Relaxed structures: SrGaTaO5

In SrGaTaO5, a fraction x of the Ta atoms was replaced by Nb. Every composition used one cell of 16 atoms with 2 of these sites, and the atoms and the lattice relaxed.

Sr2Ga2TaNbO10 (P-1), relaxed in PBEsol (VASP):
{"group": "P-1", "cell": {"a": 5.759, "b": 5.765, "c": 7.487, "alpha": 104.27, "beta": 104.15, "gamma": 106.29}, "sites": [["Ga", "2i", 0.3137, 0.6864, 0.7498], ["Nb", "1b", 0, 0, 0.5], ["O", "2i", 0.061, 0.9383, 0.2503], ["O", "2i", 0.1054, 0.702, 0.9011], ["O", "2i", 0.2401, 0.358, 0.5869], ["O", "2i", 0.2984, 0.8947, 0.5989], ["O", "2i", 0.3586, 0.2418, 0.0876], ["Sr", "2i", 0.3298, 0.6714, 0.251], ["Ta", "1a", 0, 0, 0]]}

Sr2Ga2TaNbO10 (P-1), relaxed in r2SCAN (VASP):
{"group": "P-1", "cell": {"a": 5.779, "b": 5.785, "c": 7.493, "alpha": 104.12, "beta": 104.04, "gamma": 106.45}, "sites": [["Ga", "2i", 0.3135, 0.687, 0.7501], ["Nb", "1b", 0, 0, 0.5], ["O", "2i", 0.0613, 0.9384, 0.2503], ["O", "2i", 0.1047, 0.7032, 0.9007], ["O", "2i", 0.2387, 0.3594, 0.5865], ["O", "2i", 0.2977, 0.8957, 0.5997], ["O", "2i", 0.3593, 0.2402, 0.0871], ["Sr", "2i", 0.3303, 0.6703, 0.2511], ["Ta", "1a", 0, 0, 0]]}

SrGaNbO5 (C2/c), relaxed in PBEsol (VASP):
{"group": "C2/c", "cell": {"a": 6.908, "b": 9.219, "c": 7.481, "beta": 114.15}, "sites": [["Ga", "4e", 0, 0.3136, 0.25], ["Nb", "4a", 0, 0, 0], ["O", "4e", 0, 0.0609, 0.75], ["O", "8f", 0.0964, 0.2019, 0.0987], ["O", "8f", 0.2008, 0.4413, 0.4128], ["Sr", "4e", 0, 0.329, 0.75]]}

SrGaNbO5 (C2/c), relaxed in r2SCAN (VASP):
{"group": "C2/c", "cell": {"a": 6.92, "b": 9.263, "c": 7.49, "beta": 113.97}, "sites": [["Ga", "4e", 0, 0.3132, 0.25], ["Nb", "4a", 0, 0, 0], ["O", "4e", 0, 0.0611, 0.75], ["O", "8f", 0.0964, 0.2011, 0.0994], ["O", "8f", 0.2008, 0.44, 0.4132], ["Sr", "4e", 0, 0.3298, 0.75]]}
